Relaxed structures: SnGe9

In SnGe9, every Sn atom was replaced by Si or Pb. Each began in the structure of SnGe9, and the atoms and the lattice relaxed within its symmetry.

SnGe9 (Cm), relaxed in r2SCAN:
{"group": "Cm", "cell": {"a": 13.518, "b": 4.077, "c": 9.99, "beta": 119.45}, "sites": [["Ge", "2a", 0.1033, 0.5, 0.4085], ["Ge", "2a", 0.1102, 0.5, 0.1678], ["Ge", "2a", 0.1966, 0, 0.797], ["Ge", "2a", 0.2023, 0, 0.5537], ["Ge", "2a", 0.289, 0.5, 0.9474], ["Ge", "2a", 0.3026, 0.5, 0.2026], ["Ge", "2a", 0.3977, 0, 0.5912], ["Ge", "2a", 0.4021, 0, 0.347], ["Ge", "2a", 0.4968, 0.5, 0.7346], ["Sn", "2a", 0.4996, 0.5, 0.0001]]}

SnGe9 (Cm), relaxed in PBEsol:
{"group": "Cm", "cell": {"a": 13.511, "b": 4.075, "c": 9.984, "beta": 119.45}, "sites": [["Ge", "2a", 0.0032, 0, 0.2655], ["Ge", "2a", 0.0979, 0.5, 0.653], ["Ge", "2a", 0.1024, 0.5, 0.4089], ["Ge", "2a", 0.1973, 0, 0.7974], ["Ge", "2a", 0.2111, 0, 0.0526], ["Ge", "2a", 0.2976, 0.5, 0.4463], ["Ge", "2a", 0.3033, 0.5, 0.203], ["Ge", "2a", 0.3898, 0, 0.832], ["Ge", "2a", 0.3968, 0, 0.5912], ["Sn", "2a", 0.0005, 0, 0.0001]]}

SnGe9 (Cm), relaxed in r2SCAN+rVV10:
{"group": "Cm", "cell": {"a": 13.467, "b": 4.061, "c": 9.952, "beta": 119.45}, "sites": [["Ge", "2a", 0.0033, 0, 0.2656], ["Ge", "2a", 0.0979, 0.5, 0.6531], ["Ge", "2a", 0.1024, 0.5, 0.409], ["Ge", "2a", 0.1973, 0, 0.7974], ["Ge", "2a", 0.2111, 0, 0.0526], ["Ge", "2a", 0.2976, 0.5, 0.4462], ["Ge", "2a", 0.3034, 0.5, 0.2029], ["Ge", "2a", 0.3898, 0, 0.832], ["Ge", "2a", 0.3967, 0, 0.5912], ["Sn", "2a", 0.0005, 0, 0]]}

SnGe9 (Cm), relaxed in HSE12s:
{"group": "Cm", "cell": {"a": 13.521, "b": 4.077, "c": 9.992, "beta": 119.45}, "sites": [["Ge", "2a", 0.1032, 0.5, 0.4083], ["Ge", "2a", 0.1098, 0.5, 0.1673], ["Ge", "2a", 0.1967, 0, 0.7971], ["Ge", "2a", 0.2022, 0, 0.5535], ["Ge", "2a", 0.2893, 0.5, 0.9474], ["Ge", "2a", 0.3026, 0.5, 0.2025], ["Ge", "2a", 0.3978, 0, 0.5915], ["Ge", "2a", 0.402, 0, 0.3471], ["Ge", "2a", 0.4969, 0.5, 0.7351], ["Sn", "2a", 0.4996, 0.5, 0.0001]]}

SnGe9 (Cm), relaxed in HSE06:
{"group": "Cm", "cell": {"a": 13.535, "b": 4.082, "c": 10.003, "beta": 119.45}, "sites": [["Ge", "2a", 0.1032, 0.5, 0.4083], ["Ge", "2a", 0.1099, 0.5, 0.1673], ["Ge", "2a", 0.1967, 0, 0.7971], ["Ge", "2a", 0.2022, 0, 0.5535], ["Ge", "2a", 0.2893, 0.5, 0.9474], ["Ge", "2a", 0.3026, 0.5, 0.2025], ["Ge", "2a", 0.3978, 0, 0.5915], ["Ge", "2a", 0.402, 0, 0.3471], ["Ge", "2a", 0.4969, 0.5, 0.7351], ["Sn", "2a", 0.4996, 0.5, 0.0001]]}

SiGe9 (Cm), relaxed in r2SCAN+rVV10:
{"group": "Cm", "cell": {"a": 13.201, "b": 3.982, "c": 9.749, "beta": 119.51}, "sites": [["Ge", "2a", 0.0008, 0, 0.7545], ["Ge", "2a", 0.097, 0.5, 0.1448], ["Ge", "2a", 0.0992, 0.5, 0.3977], ["Ge", "2a", 0.1994, 0, 0.549], ["Ge", "2a", 0.2008, 0, 0.8009], ["Ge", "2a", 0.2992, 0.5, 0.1992], ["Ge", "2a", 0.3033, 0.5, 0.9507], ["Ge", "2a", 0.3994, 0, 0.3507], ["Ge", "2a", 0.4007, 0, 0.6023], ["Si", "2a", 0.0002, 0, 0.0001]]}

SiGe9 (Cm), relaxed in HSE12s:
{"group": "Cm", "cell": {"a": 13.253, "b": 3.997, "c": 9.788, "beta": 119.51}, "sites": [["Ge", "2a", 0.0008, 0, 0.7547], ["Ge", "2a", 0.097, 0.5, 0.1447], ["Ge", "2a", 0.0991, 0.5, 0.3976], ["Ge", "2a", 0.1993, 0, 0.549], ["Ge", "2a", 0.2009, 0, 0.8009], ["Ge", "2a", 0.2992, 0.5, 0.1992], ["Ge", "2a", 0.3034, 0.5, 0.9508], ["Ge", "2a", 0.3994, 0, 0.3507], ["Ge", "2a", 0.4007, 0, 0.6024], ["Si", "2a", 0.0002, 0, 0]]}

PbGe9 (Cm), relaxed in r2SCAN:
{"group": "Cm", "cell": {"a": 13.601, "b": 4.095, "c": 10.061, "beta": 119.3}, "sites": [["Ge", "2a", 0.1046, 0.5, 0.4118], ["Ge", "2a", 0.1145, 0.5, 0.1753], ["Ge", "2a", 0.1954, 0, 0.7962], ["Ge", "2a", 0.2032, 0, 0.5554], ["Ge", "2a", 0.2844, 0.5, 0.9466], ["Ge", "2a", 0.3038, 0.5, 0.2036], ["Ge", "2a", 0.3966, 0, 0.5878], ["Ge", "2a", 0.4031, 0, 0.3461], ["Ge", "2a", 0.4955, 0.5, 0.7282], ["Pb", "2a", 0.4989, 0.5, 0.9991]]}

PbGe9 (Cm), relaxed in PBEsol:
{"group": "Cm", "cell": {"a": 13.601, "b": 4.088, "c": 10.062, "beta": 119.22}, "sites": [["Ge", "2a", 0.1045, 0.5, 0.4124], ["Ge", "2a", 0.1149, 0.5, 0.1761], ["Ge", "2a", 0.1955, 0, 0.7961], ["Ge", "2a", 0.2035, 0, 0.5556], ["Ge", "2a", 0.2842, 0.5, 0.9467], ["Ge", "2a", 0.3039, 0.5, 0.2037], ["Ge", "2a", 0.3964, 0, 0.5874], ["Ge", "2a", 0.4032, 0, 0.3461], ["Ge", "2a", 0.4956, 0.5, 0.7278], ["Pb", "2a", 0.4983, 0.5, 0.9981]]}

PbGe9 (Cm), relaxed in r2SCAN+rVV10:
{"group": "Cm", "cell": {"a": 13.546, "b": 4.079, "c": 10.021, "beta": 119.3}, "sites": [["Ge", "2a", 0.1046, 0.5, 0.4121], ["Ge", "2a", 0.1145, 0.5, 0.1754], ["Ge", "2a", 0.1954, 0, 0.7963], ["Ge", "2a", 0.2033, 0, 0.5555], ["Ge", "2a", 0.2843, 0.5, 0.9466], ["Ge", "2a", 0.3038, 0.5, 0.2036], ["Ge", "2a", 0.3966, 0, 0.5876], ["Ge", "2a", 0.4031, 0, 0.3459], ["Ge", "2a", 0.4955, 0.5, 0.7281], ["Pb", "2a", 0.4988, 0.5, 0.9989]]}

PbGe9 (Cm), relaxed in HSE12s:
{"group": "Cm", "cell": {"a": 13.594, "b": 4.097, "c": 10.053, "beta": 119.35}, "sites": [["Ge", "2a", 0.1043, 0.5, 0.4112], ["Ge", "2a", 0.1136, 0.5, 0.1737], ["Ge", "2a", 0.1957, 0, 0.7964], ["Ge", "2a", 0.203, 0, 0.5549], ["Ge", "2a", 0.2852, 0.5, 0.9467], ["Ge", "2a", 0.3036, 0.5, 0.2035], ["Ge", "2a", 0.3968, 0, 0.5885], ["Ge", "2a", 0.4029, 0, 0.3462], ["Ge", "2a", 0.4958, 0.5, 0.7294], ["Pb", "2a", 0.4991, 0.5, 0.9994]]}

PbGe9 (Cm), relaxed in HSE06:
{"group": "Cm", "cell": {"a": 13.61, "b": 4.102, "c": 10.065, "beta": 119.35}, "sites": [["Ge", "2a", 0.1044, 0.5, 0.4114], ["Ge", "2a", 0.1137, 0.5, 0.1739], ["Ge", "2a", 0.1956, 0, 0.7964], ["Ge", "2a", 0.203, 0, 0.555], ["Ge", "2a", 0.2852, 0.5, 0.9467], ["Ge", "2a", 0.3036, 0.5, 0.2035], ["Ge", "2a", 0.3968, 0, 0.5884], ["Ge", "2a", 0.4029, 0, 0.3462], ["Ge", "2a", 0.4957, 0.5, 0.7292], ["Pb", "2a", 0.4991, 0.5, 0.9994]]}
